Monoclinic Na2LiBi3ZrS8 from first principles

This crystal was built from Ag3Bi3ZrS8 (R-3m) by replacing 66.7% of the Ag by Na in an ordered pattern, then replacing Ag by Li.

How was it computed?
We optimised the atoms and lattice with plane-wave HSE06 in VASP, keeping the symmetry. For comparison we relaxed it with r2SCAN (VASP) and the machine-learned potential PET-OMat-S.

Computing times, on virtual CPUs of a shared Intel Xeon server
Method | k-points | One run
HSE06 (VASP) | 2×2×2 | 8.4 min on 16 CPUs
r2SCAN (VASP) | 4×4×4 | 5.9 min on 16 CPUs
PET-OMat-S | n/a | under 1 s on 1 CPU
One run is the wall time to compute the 15-atom cell from scratch, at fixed geometry with those k-points, plus any analysis of its bands, orbitals and charges, which differs between methods. Semilocal runs correct the energies, forces and stresses of HSE06 (VASP) for a coarse k-mesh, and a single run's time leaves them out.

Spin-orbit coupling is left out of the properties listed below, though the crystal holds Bi. The formation energy's elemental references include the S8 molecule. The HSE06 k-mesh is coarse, which can put its gap about 0.05 eV off.

Where are the atoms?
The crystal is monoclinic (C2/m). Its primitive cell in fractional coordinates:
a, b, c = 8.045, 8.053, 8.053 Å; α, β, γ = 59.15°, 58.98°, 58.98°
S 0.2563 0.2489 0.2489
S 0.7437 0.7511 0.7511
S 0.2313 0.7669 0.2267
S 0.7687 0.2331 0.7733
S 0.2313 0.2267 0.7669
S 0.7687 0.7733 0.2331
S 0.7644 0.2287 0.2287
S 0.2356 0.7713 0.7713
Zr 0 0 0
Na 0 0 0.5
Na 0 0.5 0
Li 0.5 0 0
Bi 0.5 0.5 0
Bi 0 0.5 0.5
Bi 0.5 0 0.5

What is known of its stability?
At 0 K, PET-OMat-S finds it unstable, with imaginary vibration at the zone centre (down to 62i cm⁻¹).

What does the calculation predict?
Property | HSE06 | r2SCAN | PET-OMat-S
Band gap (eV) | 2.50 | 2.18 | n/a
Formation energy (eV/atom) | −0.962 | −1.061 | −0.907
Volume per atom (Å³) | 24.05 | 24.01 | 24.60
Bulk modulus (GPa) | n/a | n/a | 37
Harmonic-mean electron mass (m_e) | n/a | 0.453 | n/a

In HSE06 the gap is indirect; the valence edge is mainly S p.